Relaxed structures from a DFT study of Sc on C's site in C (Fd-3m)

They can include metastable forms and reference structures, such as a clean host or a free molecule. Learned potentials proposed many of the starting structures, and made any amorphous part.

A periodic cell (C127Sc, charge -1), relaxed in r2SCAN:
128
Lattice="7.1195 -7.1195 0 7.1195 0 7.1195 0 -7.1195 7.1195" pbc="T T T"
C 4.867 -3.975 1.325
C 3.139 -2.246 1.323
C 1.518 -0.607 1.492
C 6.47 -5.564 1.557
C 7.598 -8.48 2.247
C 3.994 -4.891 2.227
C 2.227 -3.12 2.223
C 5.748 -6.643 2.263
C 6.682 -7.559 3.113
C 4.866 -5.794 3.143
C 8.455 -5.787 3.113
C 3.113 -4.006 3.111
C 6.686 -3.975 3.143
C 1.329 -2.246 3.132
C 4.897 -2.223 3.109
C 3.139 -0.436 3.133
C 7.569 -10.234 4.002
C 5.789 -8.452 4.002
C 9.346 -8.456 4.007
C 4.003 -6.672 4.006
C 7.566 -6.674 4.003
C 2.228 -4.893 3.997
C 5.781 -4.892 4.012
C 4.004 -3.115 4.003
C 6.678 -9.345 4.892
C 4.899 -7.565 4.892
C 8.457 -7.564 4.894
C 3.14 -5.795 4.87
C 6.678 -5.784 4.894
C 10.237 -5.785 4.892
C 1.329 -3.984 4.871
C 4.897 -4.008 4.896
C 8.457 -4.006 4.892
C 6.686 -2.254 4.863
C 3.113 -2.224 4.893
C 4.867 -0.437 4.862
C 7.601 -11.988 5.757
C 5.789 -10.235 5.786
C 9.346 -10.229 5.78
C 4.008 -8.453 5.784
C 7.566 -8.454 5.783
C 11.114 -8.459 5.778
C 5.787 -6.674 5.783
C 9.345 -6.675 5.784
C 2.26 -6.65 5.755
C 4.011 -4.894 5.781
C 7.565 -4.895 5.784
C 5.781 -3.125 5.779
C 1.531 -5.615 6.504
C 6.47 -0.67 6.454
C 6.682 -11.123 6.679
C 4.898 -9.345 6.673
C 8.457 -9.343 6.673
C 3.121 -7.564 6.674
C 6.677 -7.565 6.672
C 10.234 -7.566 6.672
C 4.9 -5.785 6.672
C 8.457 -5.785 6.672
C 12.016 -5.792 6.679
C 3.14 -3.982 6.682
C 6.676 -4.007 6.671
C 10.237 -4.005 6.673
C 4.866 -2.256 6.681
C 8.455 -2.226 6.674
Sc 7.462 -13.778 7.549
C 9.379 -11.986 7.538
C 12.868 -8.495 7.531
C 5.749 -11.976 7.596
C 4.002 -10.232 7.566
C 7.566 -10.234 7.564
C 11.122 -10.237 7.559
C 2.256 -8.481 7.586
C 5.787 -8.454 7.562
C 9.344 -8.454 7.562
C 4.007 -6.675 7.562
C 7.565 -6.675 7.562
C 11.123 -6.675 7.563
C 5.787 -4.896 7.562
C 9.344 -4.896 7.562
C 7.566 -3.116 7.56
C 12.016 -7.559 8.447
C 6.681 -2.226 8.447
C 8.455 -11.123 8.451
C 6.677 -9.343 8.453
C 10.237 -9.344 8.451
C 4.899 -7.565 8.451
C 8.456 -7.565 8.453
C 3.121 -5.786 8.451
C 6.677 -5.786 8.452
C 10.233 -5.784 8.453
C 4.898 -4.005 8.452
C 8.457 -4.007 8.452
C 11.127 -12.016 9.34
C 5.781 -10.225 9.346
C 9.344 -10.234 9.341
C 12.909 -10.234 9.339
C 4.01 -8.456 9.343
C 7.565 -8.454 9.341
C 11.126 -8.453 9.34
C 5.786 -6.676 9.341
C 9.344 -6.675 9.342
C 7.566 -4.896 9.341
C 9.376 -13.819 9.368
C 7.542 -11.976 9.381
C 10.238 -11.125 10.231
C 8.457 -9.345 10.232
C 12.02 -9.343 10.23
C 6.676 -7.566 10.23
C 10.237 -7.564 10.232
C 4.897 -5.785 10.232
C 8.457 -5.785 10.231
C 6.678 -4.005 10.232
C 11.122 -13.798 11.119
C 9.344 -12.016 11.122
C 12.908 -12.019 11.123
C 7.562 -10.234 11.123
C 11.127 -10.235 11.123
C 5.78 -8.459 11.112
C 9.344 -8.453 11.122
C 7.566 -6.677 11.121
C 12.02 -11.127 12.015
C 10.237 -9.344 12.014
C 8.455 -7.563 12.012
C 6.683 -5.791 12.011
C 12.869 -13.828 12.863
C 11.126 -12.017 12.905
C 9.343 -10.236 12.903
C 7.542 -8.493 12.864

A periodic cell (C127Sc, charge +1), relaxed in r2SCAN:
128
Lattice="7.1195 -7.1195 0 7.1195 0 7.1195 0 -7.1195 7.1195" pbc="T T T"
C 4.852 -3.969 1.35
C 3.138 -2.25 1.325
C 1.476 -0.617 1.42
C 6.339 -5.549 1.637
C 7.575 -8.48 2.223
C 3.978 -4.891 2.235
C 2.223 -3.119 2.219
C 5.715 -6.684 2.281
C 6.674 -7.572 3.119
C 8.439 -5.801 3.116
C 3.107 -4 3.111
C 1.334 -2.241 3.128
C 4.892 -2.212 3.12
C 3.132 -0.448 3.129
C 4.848 -5.782 3.16
C 6.652 -3.961 3.16
C 7.561 -10.239 3.998
C 5.785 -8.468 4.002
C 9.344 -8.457 4.005
C 4.004 -6.689 4.003
C 7.556 -6.683 4.008
C 2.233 -4.897 3.986
C 5.77 -4.888 4.028
C 4.003 -3.111 4.004
C 6.678 -9.356 4.893
C 4.901 -7.577 4.89
C 8.454 -7.57 4.894
C 3.159 -5.789 4.852
C 6.672 -5.788 4.899
C 10.23 -5.792 4.889
C 1.354 -3.982 4.866
C 4.9 -3.994 4.903
C 8.453 -4.011 4.891
C 3.121 -2.217 4.891
C 6.682 -2.229 4.889
C 4.884 -0.44 4.884
C 7.587 -12.017 5.743
C 2.288 -6.7 5.717
C 5.785 -10.251 5.781
C 9.353 -10.222 5.775
C 4.015 -8.471 5.776
C 7.562 -8.46 5.781
C 11.124 -8.452 5.784
C 5.786 -6.682 5.782
C 9.34 -6.679 5.782
C 4.024 -4.891 5.773
C 7.563 -4.899 5.783
C 5.789 -3.11 5.788
C 1.616 -5.621 6.387
C 6.607 -0.528 6.596
C 6.681 -11.134 6.686
C 4.901 -9.358 6.671
C 8.456 -9.344 6.668
C 3.138 -7.585 6.663
C 6.676 -7.57 6.671
C 10.23 -7.568 6.672
C 4.904 -5.789 6.668
C 8.453 -5.789 6.671
C 11.999 -5.795 6.676
C 3.155 -3.969 6.656
C 6.678 -4.007 6.673
C 10.232 -4.011 6.669
C 4.889 -2.229 6.679
C 8.461 -2.234 6.667
C 9.401 -11.994 7.516
C 5.723 -11.991 7.588
C 4 -10.238 7.559
C 7.559 -10.232 7.56
C 11.133 -10.229 7.56
C 2.257 -8.498 7.561
C 5.785 -8.46 7.559
C 9.34 -8.459 7.562
C 12.898 -8.464 7.552
C 4.016 -6.687 7.552
C 7.563 -6.679 7.561
C 11.114 -6.681 7.566
C 5.788 -4.899 7.56
C 9.34 -4.899 7.561
C 7.566 -3.118 7.559
Sc 7.617 -13.418 7.683
C 8.437 -11.126 8.436
C 10.23 -9.353 8.448
C 4.9 -7.571 8.45
C 3.13 -5.801 8.436
C 6.676 -5.79 8.45
C 4.899 -4.01 8.448
C 8.453 -4.009 8.45
C 6.675 -2.231 8.447
C 6.671 -9.343 8.454
C 8.453 -7.569 8.45
C 11.999 -7.572 8.455
C 10.225 -5.788 8.453
C 9.365 -13.832 9.347
C 11.125 -12.022 9.335
C 9.339 -10.249 9.337
C 12.905 -10.241 9.338
C 4.008 -8.458 9.341
C 7.563 -8.459 9.34
C 11.116 -8.466 9.341
C 5.786 -6.68 9.339
C 9.341 -6.682 9.34
C 7.564 -4.899 9.338
C 7.514 -11.977 9.401
C 5.769 -10.214 9.354
C 10.232 -11.139 10.225
C 8.452 -9.354 10.227
C 12.014 -9.356 10.228
C 6.677 -7.569 10.229
C 10.232 -7.575 10.229
C 4.896 -5.793 10.228
C 8.455 -5.79 10.225
C 6.675 -4.012 10.228
C 11.124 -13.799 11.122
C 9.337 -12.023 11.116
C 12.905 -12.022 11.117
C 7.562 -10.228 11.133
C 11.122 -10.246 11.117
C 5.785 -8.451 11.125
C 9.344 -8.469 11.112
C 7.569 -6.684 11.115
C 12.014 -11.138 12.009
C 10.236 -9.358 12.007
C 8.462 -7.578 11.997
C 6.677 -5.801 12.001
C 12.892 -13.814 12.891
C 11.117 -12.021 12.9
C 9.342 -10.244 12.898
C 7.56 -8.465 12.896

A periodic cell (C127Sc, charge +1, atomic moments summing to 1.7 μB), relaxed in r2SCAN:
128
Lattice="7.1195 -7.1195 0 7.1195 0 7.1195 0 -7.1195 7.1195" pbc="T T T"
C 4.854 -3.968 1.33
C 3.151 -2.264 1.334
C 6.396 -5.56 1.531
C 1.579 -0.732 1.539
C 7.573 -8.503 2.247
C 3.986 -4.891 2.225
C 2.228 -3.133 2.225
C 5.728 -6.659 2.252
C 6.674 -7.562 3.113
C 4.859 -5.786 3.144
C 8.439 -5.8 3.115
C 3.114 -4.008 3.112
C 6.665 -3.972 3.146
C 1.339 -2.259 3.142
C 4.901 -2.222 3.119
C 3.151 -0.459 3.147
C 7.556 -10.237 4
C 5.779 -8.458 3.996
C 9.349 -8.463 4.016
C 3.998 -6.68 4.001
C 7.558 -6.681 4.006
C 2.226 -4.893 3.988
C 5.775 -4.891 4.015
C 4.005 -3.114 4.004
C 6.671 -9.345 4.889
C 4.895 -7.567 4.889
C 8.454 -7.569 4.895
C 3.145 -5.784 4.86
C 6.671 -5.786 4.895
C 10.23 -5.79 4.888
C 1.337 -3.976 4.86
C 4.899 -4.001 4.896
C 8.45 -4.011 4.888
C 3.121 -2.223 4.897
C 6.68 -2.233 4.886
C 4.89 -0.441 4.888
C 7.561 -11.987 5.739
C 2.254 -6.679 5.738
C 5.777 -10.235 5.775
C 9.347 -10.222 5.776
C 4.006 -8.461 5.774
C 7.56 -8.456 5.78
C 11.123 -8.453 5.785
C 5.784 -6.679 5.78
C 9.34 -6.677 5.781
C 4.018 -4.891 5.775
C 7.562 -4.899 5.781
C 5.785 -3.115 5.784
C 1.57 -5.561 6.391
C 6.596 -0.533 6.586
C 6.668 -11.115 6.674
C 4.893 -9.346 6.669
C 8.453 -9.34 6.668
C 3.128 -7.571 6.67
C 6.674 -7.567 6.67
C 10.231 -7.566 6.671
C 4.901 -5.787 6.668
C 8.452 -5.789 6.669
C 12 -5.784 6.67
C 3.148 -3.974 6.661
C 6.675 -4.009 6.67
C 10.229 -4.01 6.667
C 4.889 -2.232 6.676
C 8.455 -2.241 6.667
C 9.379 -11.983 7.532
C 5.717 -11.968 7.569
C 3.998 -10.236 7.556
C 7.555 -10.227 7.556
C 11.13 -10.228 7.561
C 2.268 -8.515 7.56
C 5.783 -8.456 7.558
C 9.34 -8.455 7.56
C 12.893 -8.465 7.553
C 4.014 -6.683 7.555
C 7.561 -6.677 7.559
C 11.114 -6.675 7.56
C 5.785 -4.899 7.559
C 9.339 -4.899 7.558
C 7.564 -3.124 7.559
Sc 7.73 -13.619 7.781
C 8.437 -11.116 8.439
C 10.23 -9.347 8.448
C 8.452 -7.567 8.449
C 12.002 -7.565 8.449
C 3.128 -5.803 8.439
C 6.674 -5.789 8.449
C 4.894 -4.01 8.447
C 6.675 -2.239 8.446
C 6.67 -9.34 8.451
C 4.901 -7.571 8.451
C 10.226 -5.786 8.45
C 8.454 -4.013 8.45
C 11.121 -12.019 9.338
C 5.775 -10.221 9.346
C 9.338 -10.238 9.338
C 12.9 -10.241 9.338
C 4.02 -8.465 9.347
C 7.561 -8.455 9.339
C 11.116 -8.457 9.338
C 5.785 -6.678 9.339
C 9.338 -6.677 9.338
C 7.561 -4.899 9.338
C 9.385 -13.837 9.376
C 7.516 -11.976 9.376
C 10.228 -11.131 10.224
C 8.449 -9.348 10.228
C 12.01 -9.349 10.225
C 6.674 -7.567 10.229
C 10.229 -7.568 10.227
C 4.894 -5.791 10.228
C 8.453 -5.787 10.225
C 6.671 -4.011 10.227
C 11.131 -13.798 11.131
C 9.338 -12.02 11.114
C 12.899 -12.017 11.116
C 7.558 -10.228 11.129
C 11.118 -10.239 11.115
C 5.786 -8.453 11.124
C 9.34 -8.46 11.114
C 7.562 -6.677 11.114
C 12.009 -11.129 12.006
C 10.23 -9.35 12.005
C 8.451 -7.57 11.999
C 6.672 -5.79 11.999
C 12.892 -13.803 12.894
C 11.115 -12.017 12.896
C 9.341 -10.244 12.894
C 7.556 -8.468 12.892

A periodic cell (C127Sc, charge +3, atomic moments summing to 1.6 μB), relaxed in r2SCAN:
128
Lattice="7.1195 -7.1195 0 7.1195 0 7.1195 0 -7.1195 7.1195" pbc="T T T"
C 3.128 -2.239 1.343
C 4.851 -3.966 1.359
C 1.483 -0.622 1.477
C 6.363 -5.582 1.649
C 7.549 -8.471 2.232
C 3.982 -4.89 2.234
C 2.224 -3.118 2.221
C 5.715 -6.696 2.291
C 6.665 -7.57 3.136
C 8.439 -5.796 3.13
C 3.111 -3.999 3.11
C 1.342 -2.24 3.128
C 4.893 -2.216 3.118
C 3.131 -0.457 3.13
C 4.846 -5.777 3.162
C 6.649 -3.965 3.158
C 7.56 -10.23 3.993
C 5.781 -8.469 4.011
C 9.346 -8.455 4.008
C 4.005 -6.691 4.003
C 7.558 -6.682 4.017
C 2.237 -4.892 3.98
C 5.775 -4.889 4.028
C 4.008 -3.109 4.003
C 3.163 -5.779 4.843
C 6.676 -9.354 4.897
C 4.898 -7.574 4.897
C 8.453 -7.569 4.9
C 6.672 -5.786 4.904
C 10.231 -5.792 4.896
C 1.36 -3.969 4.851
C 4.9 -3.996 4.899
C 8.452 -4.012 4.896
C 3.119 -2.218 4.891
C 6.67 -2.238 4.879
C 4.878 -0.453 4.877
C 7.602 -11.995 5.724
C 2.293 -6.699 5.711
C 5.784 -10.25 5.781
C 9.355 -10.218 5.774
C 4.014 -8.47 5.779
C 7.564 -8.46 5.784
C 11.124 -8.453 5.785
C 5.788 -6.681 5.785
C 9.342 -6.679 5.786
C 4.029 -4.89 5.772
C 7.565 -4.899 5.788
C 5.791 -3.115 5.787
C 1.64 -5.6 6.367
C 6.557 -0.61 6.545
C 3.157 -3.967 6.647
C 6.688 -11.126 6.687
C 4.899 -9.354 6.674
C 8.456 -9.342 6.67
C 3.138 -7.572 6.662
C 6.676 -7.569 6.674
C 10.228 -7.568 6.674
C 4.904 -5.787 6.669
C 8.453 -5.789 6.675
C 11.998 -5.798 6.686
C 6.676 -4.009 6.674
C 10.232 -4.011 6.673
C 4.88 -2.24 6.667
C 8.455 -2.241 6.668
C 9.399 -12 7.522
C 2.236 -8.471 7.545
Sc 7.545 -13.397 7.557
C 5.727 -11.992 7.6
C 3.995 -10.23 7.557
C 7.564 -10.232 7.561
C 11.133 -10.23 7.566
C 5.787 -8.46 7.56
C 9.343 -8.459 7.563
C 12.897 -8.474 7.567
C 4.019 -6.683 7.554
C 7.565 -6.679 7.561
C 11.114 -6.683 7.57
C 5.79 -4.899 7.562
C 9.342 -4.899 7.562
C 7.567 -3.123 7.563
C 8.436 -11.131 8.436
C 10.228 -9.355 8.45
C 4.901 -7.569 8.45
C 8.452 -7.569 8.45
C 3.132 -5.796 8.437
C 4.898 -4.012 8.45
C 6.672 -2.241 8.45
C 6.673 -9.342 8.453
C 11.991 -7.575 8.459
C 6.676 -5.79 8.45
C 10.223 -5.787 8.455
C 8.454 -4.01 8.451
C 9.354 -13.799 9.349
C 11.128 -12.02 9.339
C 9.343 -10.252 9.34
C 12.903 -10.244 9.344
C 4.011 -8.453 9.343
C 7.566 -8.46 9.339
C 11.115 -8.47 9.346
C 5.788 -6.679 9.338
C 9.343 -6.683 9.339
C 7.565 -4.899 9.338
C 7.527 -11.994 9.399
C 5.776 -10.216 9.353
C 10.231 -11.138 10.229
C 8.452 -9.356 10.224
C 12.012 -9.357 10.233
C 6.678 -7.568 10.224
C 10.231 -7.575 10.228
C 4.898 -5.792 10.229
C 8.457 -5.788 10.22
C 6.675 -4.011 10.229
C 11.124 -13.793 11.121
C 9.343 -12.021 11.125
C 12.907 -12.02 11.119
C 7.57 -10.231 11.132
C 11.123 -10.246 11.121
C 5.789 -8.452 11.12
C 9.348 -8.472 11.11
C 7.573 -6.683 11.109
C 12.015 -11.137 12.012
C 10.235 -9.357 12.01
C 8.463 -7.577 11.986
C 6.688 -5.798 11.994
C 12.9 -13.809 12.893
C 11.123 -12.02 12.903
C 9.347 -10.245 12.9
C 7.576 -8.475 12.89

A periodic cell (C127Sc, atomic moments summing to 0.9 μB), relaxed in r2SCAN:
128
Lattice="7.1195 -7.1195 0 7.1195 0 7.1195 0 -7.1195 7.1195" pbc="T T T"
Sc 7.23 -6.811 0.582
C 4.866 -3.967 1.333
C 3.145 -2.248 1.324
C 1.544 -0.58 1.461
C 6.47 -5.48 1.6
C 7.615 -8.476 2.241
C 3.992 -4.886 2.228
C 2.231 -3.122 2.22
C 5.747 -6.623 2.28
C 6.693 -7.549 3.115
C 8.469 -5.784 3.117
C 3.111 -4.005 3.114
C 1.341 -2.245 3.13
C 4.895 -2.223 3.108
C 3.144 -0.439 3.133
C 4.859 -5.775 3.153
C 6.683 -3.965 3.152
C 7.572 -10.239 4.005
C 9.35 -8.455 4.006
C 5.795 -8.449 3.998
C 3.996 -6.673 4.014
C 7.575 -6.668 4.005
C 2.225 -4.897 4.003
C 5.782 -4.888 4.02
C 4.004 -3.118 4.003
C 6.683 -2.266 4.85
C 6.685 -9.342 4.89
C 4.903 -7.563 4.891
C 8.463 -7.563 4.894
C 3.12 -5.794 4.891
C 6.683 -5.783 4.896
C 10.247 -5.786 4.892
C 1.332 -4 4.884
C 4.892 -4.012 4.897
C 8.467 -4.008 4.89
C 3.111 -2.229 4.89
C 4.868 -0.448 4.854
C 7.584 -12.009 5.775
C 5.793 -10.232 5.781
C 9.344 -10.239 5.782
C 4.015 -8.453 5.78
C 7.571 -8.452 5.782
C 11.112 -8.463 5.77
C 2.233 -6.668 5.78
C 5.791 -6.674 5.782
C 9.351 -6.674 5.781
C 4.003 -4.901 5.785
C 7.572 -4.896 5.781
C 5.783 -3.135 5.772
C 6.474 -0.713 6.37
C 1.417 -5.717 6.604
C 6.686 -11.116 6.675
C 4.904 -9.343 6.669
C 8.462 -9.344 6.67
C 3.127 -7.569 6.67
C 6.682 -7.564 6.67
C 10.237 -7.567 6.667
C 4.9 -5.788 6.672
C 8.462 -5.785 6.67
C 12.028 -5.794 6.679
C 3.121 -4.004 6.678
C 6.681 -4.012 6.669
C 10.247 -4.008 6.67
C 4.86 -2.267 6.66
C 8.471 -2.234 6.667
C 12.868 -8.514 7.509
C 5.761 -11.96 7.586
C 9.354 -12.012 7.552
C 4.008 -10.231 7.561
C 7.572 -10.229 7.564
C 11.116 -10.248 7.558
C 2.273 -8.483 7.575
C 5.792 -8.453 7.56
C 9.349 -8.453 7.56
C 4.01 -6.676 7.561
C 7.571 -6.675 7.559
C 11.125 -6.672 7.557
C 5.79 -4.898 7.56
C 9.351 -4.896 7.558
C 7.576 -3.12 7.552
C 10.243 -9.343 8.447
C 4.904 -7.564 8.448
C 8.462 -7.564 8.449
C 12.019 -7.55 8.435
C 6.682 -5.786 8.449
C 4.903 -4.006 8.448
C 8.463 -4.009 8.448
C 6.694 -2.231 8.434
C 8.465 -11.117 8.454
C 6.682 -9.339 8.451
C 3.126 -5.786 8.452
C 10.236 -5.783 8.451
C 11.133 -12.015 9.337
C 5.784 -10.217 9.347
C 9.354 -10.23 9.339
C 12.914 -10.232 9.334
C 4.016 -8.455 9.34
C 7.572 -8.453 9.338
C 11.137 -8.452 9.335
C 5.79 -6.674 9.338
C 9.349 -6.675 9.339
C 7.57 -4.896 9.338
C 9.392 -13.812 9.366
C 7.573 -11.953 9.396
C 10.247 -11.122 10.228
C 8.466 -9.343 10.227
C 12.03 -9.34 10.225
C 6.681 -7.566 10.224
C 10.244 -7.563 10.228
C 4.904 -5.784 10.228
C 8.46 -5.786 10.229
C 6.685 -4.004 10.228
C 11.128 -13.796 11.116
C 9.357 -12.014 11.122
C 12.913 -12.015 11.117
C 7.575 -10.235 11.12
C 11.135 -10.233 11.118
C 5.784 -8.462 11.102
C 9.354 -8.455 11.114
C 7.572 -6.68 11.115
C 12.028 -11.124 12.009
C 10.247 -9.344 12.008
C 8.466 -7.57 12.001
C 6.687 -5.789 12.001
C 12.883 -13.821 12.844
C 7.574 -8.511 12.839
C 11.139 -12.017 12.901
C 9.356 -10.24 12.897

A periodic cell (C127Sc, charge +2, atomic moments summing to 0.8 μB), relaxed in r2SCAN:
128
Lattice="7.1195 -7.1195 0 7.1195 0 7.1195 0 -7.1195 7.1195" pbc="T T T"
C 3.128 -2.238 1.332
C 4.85 -3.962 1.358
C 1.43 -0.578 1.414
C 6.357 -5.571 1.656
C 7.565 -8.468 2.23
C 3.98 -4.888 2.237
C 2.222 -3.113 2.22
C 5.719 -6.694 2.291
C 6.67 -7.575 3.131
C 8.445 -5.795 3.126
C 3.11 -3.994 3.11
C 1.335 -2.235 3.123
C 4.891 -2.212 3.119
C 3.125 -0.448 3.123
C 4.848 -5.779 3.162
C 6.649 -3.963 3.159
C 7.562 -10.229 3.993
C 5.781 -8.468 4.011
C 9.341 -8.449 4.003
C 4.005 -6.688 4.004
C 7.557 -6.681 4.012
C 2.238 -4.889 3.981
C 5.774 -4.89 4.03
C 4.006 -3.107 4.005
C 3.161 -5.781 4.85
C 6.679 -9.352 4.896
C 4.899 -7.573 4.897
C 8.454 -7.566 4.898
C 6.675 -5.788 4.903
C 10.234 -5.791 4.896
C 1.361 -3.966 4.853
C 4.901 -3.995 4.9
C 8.455 -4.012 4.896
C 3.12 -2.212 4.888
C 6.676 -2.238 4.883
C 4.885 -0.446 4.883
C 7.606 -11.989 5.721
C 2.292 -6.702 5.716
C 5.784 -10.246 5.783
C 9.356 -10.213 5.772
C 4.015 -8.47 5.781
C 7.563 -8.457 5.784
C 11.126 -8.451 5.785
C 5.787 -6.681 5.785
C 9.343 -6.677 5.787
C 4.029 -4.889 5.772
C 7.564 -4.898 5.788
C 5.789 -3.113 5.788
C 1.642 -5.599 6.367
C 3.158 -3.964 6.65
C 6.584 -0.597 6.568
C 6.687 -11.12 6.688
C 4.901 -9.352 6.678
C 8.459 -9.339 6.671
C 3.137 -7.578 6.668
C 6.678 -7.567 6.675
C 10.233 -7.567 6.675
C 4.905 -5.787 6.671
C 8.454 -5.789 6.674
C 12.002 -5.794 6.688
C 6.678 -4.008 6.675
C 10.233 -4.012 6.675
C 4.885 -2.235 6.675
C 8.46 -2.24 6.671
C 9.406 -11.995 7.52
Sc 7.541 -13.338 7.56
C 5.721 -11.981 7.605
C 3.994 -10.23 7.563
C 7.564 -10.227 7.563
C 11.134 -10.231 7.564
C 2.239 -8.475 7.564
C 5.787 -8.456 7.562
C 9.345 -8.457 7.564
C 12.9 -8.473 7.565
C 4.016 -6.682 7.556
C 7.565 -6.677 7.564
C 11.116 -6.681 7.572
C 5.788 -4.897 7.562
C 9.34 -4.899 7.565
C 7.566 -3.12 7.564
C 8.438 -11.128 8.438
C 3.129 -5.797 8.441
C 10.232 -9.353 8.45
C 6.674 -9.339 8.456
C 4.9 -7.567 8.452
C 8.455 -7.568 8.451
C 11.999 -7.573 8.46
C 6.676 -5.787 8.451
C 10.226 -5.786 8.456
C 4.899 -4.011 8.452
C 8.454 -4.008 8.453
C 6.676 -2.237 8.454
C 9.347 -13.807 9.344
C 11.127 -12.02 9.339
C 9.343 -10.249 9.34
C 12.905 -10.242 9.342
C 4.005 -8.451 9.341
C 7.566 -8.456 9.341
C 11.117 -8.468 9.346
C 5.788 -6.678 9.34
C 9.343 -6.68 9.341
C 7.565 -4.899 9.339
C 7.525 -11.988 9.406
C 5.773 -10.211 9.355
C 10.235 -11.136 10.23
C 8.453 -9.354 10.227
C 12.015 -9.356 10.233
C 6.677 -7.568 10.23
C 10.232 -7.573 10.23
C 4.899 -5.791 10.23
C 8.459 -5.786 10.224
C 6.678 -4.01 10.23
C 11.126 -13.791 11.123
C 9.344 -12.019 11.125
C 12.909 -12.02 11.12
C 7.567 -10.231 11.133
C 11.124 -10.244 11.123
C 5.787 -8.451 11.125
C 9.346 -8.47 11.112
C 7.573 -6.682 11.111
C 12.018 -11.137 12.012
C 10.236 -9.355 12.011
C 8.463 -7.576 11.993
C 6.692 -5.796 11.999
C 12.907 -13.807 12.902
C 11.123 -12.018 12.905
C 9.346 -10.244 12.902
C 7.572 -8.478 12.893

A periodic cell (C127Sc, charge +2, atomic moments summing to 2.5 μB), relaxed in r2SCAN:
128
Lattice="7.1195 -7.1195 0 7.1195 0 7.1195 0 -7.1195 7.1195" pbc="T T T"
C 3.13 -2.236 1.338
C 4.865 -3.971 1.352
C 1.448 -0.552 1.443
C 6.457 -5.553 1.618
C 7.566 -8.462 2.233
C 3.99 -4.888 2.232
C 2.223 -3.112 2.222
C 5.754 -6.67 2.274
C 6.68 -7.563 3.129
C 4.865 -5.776 3.149
C 8.457 -5.785 3.129
C 3.114 -3.997 3.111
C 1.339 -2.235 3.127
C 4.892 -2.219 3.11
C 3.129 -0.446 3.126
C 6.67 -3.969 3.15
C 7.563 -10.227 3.999
C 5.786 -8.456 4.011
C 9.343 -8.45 4.003
C 4.007 -6.679 4.006
C 7.566 -6.673 4.014
C 2.234 -4.888 3.989
C 5.782 -4.889 4.02
C 4.005 -3.111 4.002
C 6.681 -9.343 4.898
C 4.901 -7.565 4.899
C 8.458 -7.563 4.898
C 3.151 -5.774 4.861
C 6.678 -5.784 4.902
C 10.238 -5.787 4.899
C 1.355 -3.971 4.863
C 4.898 -4.004 4.895
C 8.459 -4.008 4.898
C 6.67 -2.26 4.859
C 3.114 -2.22 4.888
C 4.864 -0.461 4.861
C 7.596 -11.978 5.751
C 5.788 -10.235 5.787
C 9.354 -10.217 5.78
C 4.012 -8.456 5.785
C 7.566 -8.452 5.787
C 11.11 -8.46 5.78
C 2.273 -6.673 5.753
C 5.788 -6.675 5.787
C 9.344 -6.674 5.787
C 4.021 -4.888 5.78
C 7.567 -4.896 5.787
C 5.782 -3.129 5.78
C 6.456 -0.727 6.445
C 1.618 -5.557 6.45
C 6.691 -11.112 6.689
C 4.9 -9.343 6.678
C 8.461 -9.336 6.674
C 3.131 -7.563 6.677
C 6.679 -7.563 6.676
C 10.231 -7.566 6.674
C 4.904 -5.784 6.675
C 8.457 -5.785 6.676
C 12.009 -5.798 6.69
C 3.151 -3.97 6.666
C 6.678 -4.01 6.675
C 10.238 -4.008 6.678
C 4.863 -2.259 6.667
C 8.457 -2.238 6.675
Sc 7.391 -13.643 7.408
C 5.753 -11.977 7.597
C 9.393 -11.98 7.565
C 4 -10.227 7.562
C 7.571 -10.222 7.57
C 11.126 -10.236 7.57
C 2.234 -8.461 7.564
C 5.788 -8.451 7.564
C 9.346 -8.453 7.568
C 12.872 -8.504 7.56
C 4.015 -6.673 7.564
C 7.567 -6.674 7.565
C 11.117 -6.679 7.57
C 5.789 -4.896 7.566
C 9.344 -4.896 7.565
C 7.566 -3.122 7.564
C 8.457 -11.111 8.456
C 6.677 -9.336 8.457
C 10.238 -9.343 8.456
C 4.901 -7.563 8.454
C 8.458 -7.563 8.454
C 12.008 -7.563 8.453
C 3.132 -5.785 8.454
C 6.679 -5.785 8.454
C 10.231 -5.783 8.457
C 4.901 -4.008 8.456
C 8.458 -4.007 8.454
C 6.679 -2.239 8.453
C 11.131 -12.014 9.348
C 9.35 -10.231 9.349
C 12.906 -10.24 9.347
C 7.569 -8.453 9.344
C 11.126 -8.457 9.349
C 4.005 -8.45 9.341
C 5.788 -6.673 9.342
C 9.346 -6.676 9.344
C 7.566 -4.896 9.342
C 9.353 -13.792 9.351
C 7.566 -11.977 9.394
C 5.781 -10.216 9.352
C 10.24 -11.126 10.238
C 8.459 -9.343 10.235
C 12.021 -9.346 10.237
C 6.677 -7.566 10.227
C 10.238 -7.564 10.235
C 4.901 -5.787 10.234
C 8.46 -5.783 10.227
C 6.681 -4.007 10.235
C 11.119 -13.789 11.118
C 9.349 -12.014 11.13
C 12.908 -12.015 11.127
C 7.571 -10.235 11.125
C 11.128 -10.236 11.127
C 5.782 -8.46 11.108
C 9.35 -8.457 11.123
C 7.571 -6.678 11.114
C 12.022 -11.128 12.019
C 10.24 -9.347 12.018
C 8.455 -7.564 12.004
C 6.692 -5.798 12.004
C 12.872 -13.826 12.867
C 11.129 -12.016 12.907
C 9.348 -10.24 12.905
C 7.564 -8.505 12.867
